Crystal record: Rb2NbSeBr5 (I4mm)

This crystal was built from Rb2NbSeCl5 (I4mm) by replacing Cl by Br.

We optimised the atoms and lattice with plane-wave r2SCAN in our DFT code, keeping the symmetry. We then ran the hybrid HSE06 (our DFT code) on the result. For comparison we relaxed it with PBEsol (our DFT code).

Computing times, on virtual CPUs of a shared AMD EPYC server
Method | k-points | One run
r2SCAN (our DFT code) | 5×5×5 | 66 s on 1 CPU
PBEsol (our DFT code) | 5×5×5 | 36 s on 1 CPU
r2SCAN+D3(BJ)-ATM (our DFT code) | 5×5×5 | 34 s on 1 CPU
DD-RSH-CAM (VASP) | 3×3×3 | not given
HSE06 (our DFT code) | 3×3×3 | 61 s on 1 CPU
One run is the wall time to compute the 9-atom cell from scratch, at fixed geometry with those k-points, plus any analysis of its bands, orbitals and charges, which differs between methods. One run of DD-RSH-CAM (VASP) leaves out the run for its permittivity.

The formation energy's elemental references include the Br2 molecule.

data_Rb2NbSeBr5
_symmetry_space_group_name_H-M 'I4mm'
_symmetry_Int_Tables_number 107
_cell_length_a 7.45
_cell_length_b 7.45
_cell_length_c 10.786
_cell_angle_alpha 90
_cell_angle_beta 90
_cell_angle_gamma 90
loop_
_atom_site_label
_atom_site_fract_x
_atom_site_fract_y
_atom_site_fract_z
Br1 0 0 0.4839
Br2 0.2432 0.2432 0.2512
Se1 0 0 0.0092
Rb1 0 0.5 0.0001
Nb1 0 0 0.2244

Nb has 5 Br at 2.58 to 2.80 and 1 Se at 2.32 Å.

Property | Method and value
Band gap (eV) | r2SCAN gives 1.42, HSE06 gives 2.14, PBEsol gives 1.04
Formation energy (eV/atom) | r2SCAN gives −1.568, PBEsol gives −1.372
Volume per atom (Å³) | r2SCAN gives 33.26, PBEsol gives 31.58
Bulk modulus (GPa) | PBEsol gives 14
Mean electronic permittivity | r2SCAN gives 3.86
Shear modulus (GPa) | PBEsol gives 7

In r2SCAN the gap is nearly direct; the valence edge is mainly Br p and Se p; the conduction edge is mainly Nb d. The hybrid DD-RSH-CAM in the program VASP disagrees on the band gap, giving 3.26 eV. MN12-L in the program VASP has no result, as it failed a test of convergence.

At 0 K, r2SCAN finds a vibration that is very soft or unstable.